Relaxed structures: CoAg

Films of CoAg with (11-20) faces were cut to different thicknesses. Each has the bulk's composition, and bare surfaces. Indices refer to the conventional cell of the ordered crystal (R-3m). On the cubic axes of the simpler crystal in which Co and Ag aren't told apart, (11-20) is of the type {110}. The in-plane lattice was held at the bulk's, and all atoms relaxed.

The (11-20) surface of CoAg (R-3m), 4.1 Å film, spin-polarized, relaxed in PBE (VASP):
6
Lattice="4.837 0 0 -1.5181 4.4411 0 0 0 15.7098" pbc="T T F"
Ag 2.418 0 6.39
Co -0.759 2.221 6.793
Co 0 0 7.855
Ag 1.659 2.221 7.855
Co -0.759 2.221 8.917
Ag 2.418 0 9.319
